Crystal record: MgAuZn2 (I4/mmm)

This crystal was modelled from MgPdZn2 (I4/mmm) by replacing Pd by Au.

Method
The geometry is from r2SCAN (our DFT code, 500 eV cutoff) under symmetry constraints. Values from the hybrid HSE06 (our DFT code) follow a separate relaxation.

Computing times, on virtual CPUs of a shared AMD EPYC server
Method | k-points | One run
r2SCAN (our DFT code) | 11×11×11 | 32 s on 1 CPU
r2SCAN-L (VASP) | 11×11×11 | not given
rSCAN (GPAW) | 11×11×11 | not given
HSE06 (our DFT code) | 9×9×9 | 44 s on 4 CPUs
One run is the wall time to compute the 4-atom cell from scratch, at fixed geometry with those k-points, plus any analysis of its bands, orbitals and charges, which differs between methods.

The plasma energy is the unscreened one, from the bands' slopes on the Fermi surface, which was sampled on a fine grid of its own, and not on the k-mesh. It is not the plasmon's energy, which is shifted by transitions between bands. Among metals that have been measured, Drude fits to optical data mostly come within 10% of such values for simple and noble metals. They are up to about 40% lower for transition metals and their compounds, and lower still for strongly correlated ones. The mean over directions is a root mean square. Spin-orbit coupling can matter with Au: in tests on metals with 5d elements, it lowered the plasma energy by 5% typically and 17% at most. The resistivity is only the part that phonons cause in a perfect, ordered crystal, by the Boltzmann equation with harmonic phonons and no thermal expansion. In tests, half of 74 compounds measured 1.1 to 2 times r2SCAN's value, or 1.2 to 2.1 times PBEsol's, in part from their defects. A quarter measured more, carbides often several times as much, and a few about a third less than was computed. Spin-orbit coupling is left out, and can matter with Au: in tests with Ta, W, Re, Ir and Pt, leaving it out put the resistivity 4 to 36% low. The mean over directions is the inverse of the mean conductivity, and is near a polycrystal's value. HSE06 tends to make a metal's bands too wide and its moments too large, so a GGA is often nearer to measurement.

Structure
The crystal is tetragonal (I4/mmm). Its primitive cell in extended XYZ format, in Å:
4
Lattice="0 -4.0209 0 -4.0209 0 0 2.0105 -2.0105 -3.8756" pbc="T T T"
Mg 0 0 0
Zn -2.01 -4.021 -1.938
Zn 0 -2.01 -1.938
Au -2.01 -2.01 0

Stability
At 0 K, r2SCAN finds no imaginary vibration in a supercell of 256 atoms.

Properties
Property | r2SCAN | HSE06
Formation energy (eV/atom) | −0.256 | −0.265
Volume per atom (Å³) | 15.67 | 16.05
Resistivity from phonons at 300 K (mean over directions), in μΩ cm | 6.94 | n/a
Drude plasma energy (mean over directions), in eV | 6.86 | n/a

It has no band gap in r2SCAN. It has none in HSE06 either.